Relaxed structures: ScAu8Ag2

Films of ScAu8Ag2 with (100) faces were cut to different thicknesses. Each has the bulk's composition, and bare surfaces. Indices refer to the conventional cell of the ordered crystal (C2/m). The in-plane lattice was held at the bulk's, and all atoms relaxed.

ScAu8Ag2 (C2/m), relaxed in PBEsol:
{"group": "C2/m", "cell": {"a": 14.798, "b": 4.066, "c": 6.477, "beta": 105.46}, "sites": [["Ag", "4i", 0.2241, 0.5, 0.6325], ["Au", "4i", 0.0448, 0.5, 0.7284], ["Au", "4i", 0.0917, 0, 0.4494], ["Au", "4i", 0.1363, 0.5, 0.181], ["Au", "4i", 0.1817, 0, 0.9139], ["Sc", "2a", 0, 0, 0]]}

ScAu8Ag2 (C2/m), relaxed in r2SCAN+D3(BJ):
{"group": "C2/m", "cell": {"a": 14.864, "b": 4.079, "c": 6.503, "beta": 105.45}, "sites": [["Ag", "4i", 0.2243, 0.5, 0.633], ["Au", "4i", 0.0445, 0.5, 0.729], ["Au", "4i", 0.0919, 0, 0.4494], ["Au", "4i", 0.1364, 0.5, 0.1812], ["Au", "4i", 0.1813, 0, 0.9137], ["Sc", "2a", 0, 0, 0]]}

The (100) surface of ScAu8Ag2 (C2/m), 7.1 Å film, relaxed in r2SCAN:
11
Lattice="4.1044 0 0 0 6.5464 0 0 0 19.3942" pbc="T T F"
Ag 0 5.31 6.633
Au 2.052 0.672 7.19
Au 0 2.55 7.646
Au 2.052 4.436 8.27
Au 0 0.021 9.142
Sc 2.052 1.994 9.697
Au 0 3.967 10.252
Au 2.052 6.098 11.124
Au 0 1.437 11.748
Au 2.052 3.316 12.204
Ag 0 5.225 12.762

The (100) surface of ScAu8Ag2 (C2/m), 7.1 Å film, relaxed in PBEsol:
11
Lattice="4.0663 0 0 0 6.477 0 0 0 19.3942" pbc="T T F"
Ag 0 5.236 6.668
Au 2.033 0.665 7.209
Au 0 2.532 7.673
Au 2.033 4.409 8.32
Au 0 0.019 9.132
Sc 2.033 1.973 9.697
Au 0 3.926 10.263
Au 2.033 6.013 11.074
Au 0 1.413 11.721
Au 2.033 3.281 12.185
Ag 0 5.187 12.726

The (100) surface of ScAu8Ag2 (C2/m), 14.3 Å film, relaxed in r2SCAN:
22
Lattice="4.1044 0 0 0 6.5464 0 0 0 26.5258" pbc="T T F"
Ag 0 5.29 6.609
Au 2.052 0.665 7.132
Au 0 2.55 7.616
Au 2.052 4.423 8.252
Au 0 0.029 9.08
Sc 2.052 1.986 9.632
Au 0 3.951 10.288
Au 2.052 5.944 10.99
Au 0 1.36 11.626
Au 2.052 3.277 12.258
Ag 0 5.291 12.906
Ag 2.052 0.691 13.619
Au 0 2.705 14.268
Au 2.052 4.621 14.899
Au 0 0.038 15.536
Au 2.052 2.031 16.238
Sc 0 3.996 16.894
Au 2.052 5.953 17.445
Au 0 1.559 18.274
Au 2.052 3.432 18.909
Au 0 5.316 19.394
Ag 2.052 0.692 19.917

The (100) surface of ScAu8Ag2 (C2/m), 14.3 Å film, relaxed in PBEsol:
22
Lattice="4.0663 0 0 0 6.477 0 0 0 26.5258" pbc="T T F"
Ag 0 5.235 6.676
Au 2.033 0.67 7.192
Au 0 2.542 7.681
Au 2.033 4.405 8.328
Au 0 0.032 9.116
Sc 2.033 1.973 9.67
Au 0 3.919 10.331
Au 2.033 5.885 11.008
Au 0 1.35 11.644
Au 2.033 3.25 12.281
Ag 0 5.242 12.911
Ag 2.033 0.677 13.615
Au 0 2.668 14.245
Au 2.033 4.569 14.881
Au 0 0.033 15.518
Au 2.033 1.999 16.195
Sc 0 3.945 16.856
Au 2.033 5.886 17.41
Au 0 1.513 18.198
Au 2.033 3.377 18.845
Au 0 5.248 19.333
Ag 2.033 0.683 19.849

The (100) surface of ScAu8Ag2 (C2/m), 21.4 Å film, relaxed in r2SCAN:
33
Lattice="4.1044 0 0 0 6.5464 0 0 0 33.6574" pbc="T T F"
Ag 0 5.32 6.561
Au 2.052 0.692 7.078
Au 0 2.584 7.559
Au 2.052 4.456 8.213
Au 0 0.065 9.033
Sc 2.052 2.014 9.581
Au 0 3.979 10.24
Au 2.052 5.969 10.946
Au 0 1.378 11.584
Au 2.052 3.292 12.211
Ag 0 5.304 12.858
Ag 2.052 0.701 13.59
Au 0 2.711 14.213
Au 2.052 4.631 14.866
Au 0 0.019 15.505
Au 2.052 2.038 16.184
Sc 0 3.988 16.829
Au 2.052 5.938 17.473
Au 0 1.411 18.152
Au 2.052 3.345 18.792
Au 0 5.265 19.445
Ag 2.052 0.728 20.068
Ag 0 2.672 20.799
Au 2.052 4.684 21.446
Au 0 0.052 22.074
Au 2.052 2.006 22.712
Au 0 3.996 23.418
Sc 2.052 5.962 24.076
Au 0 1.364 24.624
Au 2.052 3.52 25.445
Au 0 5.392 26.098
Au 2.052 0.738 26.579
Ag 0 2.656 27.096

The (100) surface of ScAu8Ag2 (C2/m), 21.4 Å film, relaxed in PBEsol:
33
Lattice="4.0663 0 0 0 6.477 0 0 0 33.6574" pbc="T T F"
Ag 0 5.271 6.676
Au 2.033 0.702 7.187
Au 0 2.58 7.67
Au 2.033 4.443 8.331
Au 0 0.072 9.114
Sc 2.033 2.008 9.664
Au 0 3.953 10.325
Au 2.033 5.917 11.006
Au 0 1.376 11.642
Au 2.033 3.275 12.277
Ag 0 5.264 12.903
Ag 2.033 0.697 13.623
Au 0 2.686 14.233
Au 2.033 4.589 14.889
Au 0 0.026 15.524
Au 2.033 2.012 16.183
Sc 0 3.946 16.829
Au 2.033 5.879 17.474
Au 0 1.388 18.134
Au 2.033 3.302 18.769
Au 0 5.205 19.424
Ag 2.033 0.717 20.034
Ag 0 2.627 20.754
Au 2.033 4.616 21.38
Au 0 0.039 22.015
Au 2.033 1.974 22.651
Au 0 3.938 23.333
Sc 2.033 5.884 23.994
Au 0 1.342 24.543
Au 2.033 3.448 25.326
Au 0 5.312 25.988
Au 2.033 0.712 26.471
Ag 0 2.62 26.981

The (100) surface of ScAu8Ag2 (C2/m), 21.4 Å film, relaxed in r2SCAN+D3(BJ):
33
Lattice="4.0795 0 0 0 6.5031 0 0 0 33.6574" pbc="T T F"
Ag 0 5.276 6.597
Au 2.04 0.69 7.114
Au 0 2.568 7.604
Au 2.04 4.435 8.271
Au 0 0.054 9.072
Sc 2.04 1.993 9.622
Au 0 3.944 10.286
Au 2.04 5.922 10.984
Au 0 1.36 11.616
Au 2.04 3.267 12.246
Ag 0 5.266 12.888
Ag 2.04 0.691 13.607
Au 0 2.688 14.228
Au 2.04 4.6 14.878
Au 0 0.02 15.514
Au 2.04 2.023 16.187
Sc 0 3.961 16.829
Au 2.04 5.9 17.471
Au 0 1.4 18.144
Au 2.04 3.323 18.78
Au 0 5.235 19.43
Ag 2.04 0.729 20.05
Ag 0 2.657 20.769
Au 2.04 4.656 21.412
Au 0 0.06 22.042
Au 2.04 2.001 22.674
Au 0 3.979 23.371
Sc 2.04 5.93 24.035
Au 0 1.366 24.585
Au 2.04 3.488 25.387
Au 0 5.355 26.054
Au 2.04 0.73 26.544
Ag 0 2.647 27.061
